Relaxed structures: Fe5CoPt6

In Fe5CoPt6, every Co atom was replaced by Mn, Ni or Pd. Each began in the structure of Fe5CoPt6, and the atoms and the lattice relaxed within its symmetry.

Fe5CoPt6 (Immm), spin-polarized, relaxed in PBEsol:
{"group": "Immm", "cell": {"a": 3.79, "b": 7.425, "c": 11.39}, "sites": [["Co", "2d", 0, 0.5, 0], ["Fe", "2a", 0, 0, 0], ["Fe", "4i", 0, 0, 0.3345], ["Fe", "4j", 0, 0.5, 0.3349], ["Pt", "4h", 0, 0.2486, 0.5], ["Pt", "8l", 0, 0.2509, 0.1664]]}

Fe5MnPt6 (Immm), spin-polarized, not the ground state, relaxed in r2SCAN:
{"group": "Immm", "cell": {"a": 3.909, "b": 7.37, "c": 11.762}, "sites": [["Fe", "2a", 0, 0, 0], ["Fe", "4i", 0, 0, 0.325], ["Fe", "4j", 0, 0.5, 0.3393], ["Mn", "2d", 0, 0.5, 0], ["Pt", "4h", 0, 0.2451, 0.5], ["Pt", "8l", 0, 0.2528, 0.1676]]}

Fe5NiPt6 (Immm), spin-polarized, not the ground state, relaxed in r2SCAN:
{"group": "Immm", "cell": {"a": 3.865, "b": 7.387, "c": 11.602}, "sites": [["Fe", "2a", 0, 0, 0], ["Fe", "4i", 0, 0, 0.3307], ["Fe", "4j", 0, 0.5, 0.3389], ["Ni", "2d", 0, 0.5, 0], ["Pt", "4h", 0, 0.2433, 0.5], ["Pt", "8l", 0, 0.2544, 0.1661]]}

Fe5PdPt6 (Immm), spin-polarized, relaxed in r2SCAN:
{"group": "Immm", "cell": {"a": 3.867, "b": 7.533, "c": 11.66}, "sites": [["Fe", "2a", 0, 0, 0], ["Fe", "4i", 0, 0, 0.3323], ["Fe", "4j", 0, 0.5, 0.3303], ["Pd", "2d", 0, 0.5, 0], ["Pt", "4h", 0, 0.2618, 0.5], ["Pt", "8l", 0, 0.2456, 0.1675]]}
